Crystal record: NbCoNO (P4/nmm)

NbCoNO was derived from NbNiNO (P4/nmm) by replacing Ni by Co.

How was it computed?
We optimised the atoms and lattice with plane-wave r2SCAN in our DFT code, keeping the symmetry. For comparison we relaxed it with the hybrid HSE06 (our DFT code) and PBEsol (our DFT code).

Computing times, on virtual CPUs of a shared AMD EPYC server
Method | k-points | One run
r2SCAN (our DFT code) | 11×11×5 | 29 s on 1 CPU
r2SCAN (VASP) | 11×11×5 | not given
PBEsol (our DFT code) | 11×11×5 | 17 s on 1 CPU
r2SCAN (our DFT code, second run) | 11×11×5 | 17 s on 1 CPU
HSE06 (our DFT code) | 10×10×5 | 41 s on 4 CPUs
RPA@r2SCAN (VASP) | n/a | not given
PBEsol+DMFT (w2dynamics) | 14×14×8 | not given
One run is the wall time to compute the 8-atom cell from scratch, at fixed geometry with those k-points, plus any analysis of its bands, orbitals and charges, which differs between methods. The RPA's time for a cell covers about twenty starts of its program, on the primitive cell and several k-meshes, which count as one run. DMFT's k-points and times are for primitive cells, which can have fewer atoms, and one run covers its bands and all the iterations of its loop.

A machine-learned potential finds that this structure, once disturbed, distorts and gains at least 407 meV per atom. The properties listed below are for a state with no moment on Co. HSE06 tends to make a metal's bands too wide and its moments too large, so a GGA is often nearer to measurement. The density of states is a broadened average over interpolated bands, and can be 20% or more from the value at the Fermi level itself.

Where are the atoms?
{"space_group": "P4/nmm (No. 129, origin choice 1)", "abc_angstrom": [3.274, 3.274, 6.965], "angles": [90, 90, 90], "sites": [["N", "2c", 0, 0.5, 0.181], ["O", "2b", 0, 0, 0.5], ["Co", "2a", 0, 0, 0], ["Nb", "2c", 0.5, 0, 0.308]]}

What does the calculation predict?
Formation energy (eV/atom): r2SCAN gives −0.775, HSE06 gives −0.517, PBEsol gives −0.863
Volume per atom (Å³): r2SCAN gives 9.33, HSE06 gives 9.08, PBEsol gives 9.21
Density of states at E_F (states/eV per atom): r2SCAN gives 0.37, HSE06 gives 0.16, PBEsol gives 0.42
Highest phonon at Γ (cm⁻¹): HSE06 gives 728, PBEsol gives 687

It has no band gap in r2SCAN, and the states at the Fermi level are mainly Co d and Nb d. It has none in HSE06 either. LDA in the program VASP disagrees on the formation energy, giving −1.168 eV/atom. The machine-learned potential MACE-MPA-0 has no result, as its cell changes shape by over a third as it relaxes. Dynamical mean-field theory (PBEsol+DMFT in w2dynamics; U = 8.1 eV and J = 0.88 eV on Co d; U = 3.1 eV and J = 0.48 eV on Nb d; a static U of 6 eV on N p and 8 eV on O p) describes the paramagnet at 600 K. Such results depend on U and J, and some true Mott insulators stay metals. The paramagnet is a Fermi liquid. It has a mass enhancement of 1.4 and no large unscreened d moment.

What is known of its stability?
At 0 K, PBEsol finds it unstable, with imaginary vibration at the zone centre (down to 194i cm⁻¹). The RPA's numerical error is about 5 meV per atom in a crystal with a clear gap and 15 in one without, or at times three times that, so it doesn't resolve smaller differences. Its formation energies count from magnetic elements whose own energies can be 0.1 to 0.2 eV per atom off. In RPA@r2SCAN (VASP), at the r2SCAN geometry, this crystal's formation energy from the elements is −0.719 eV/atom.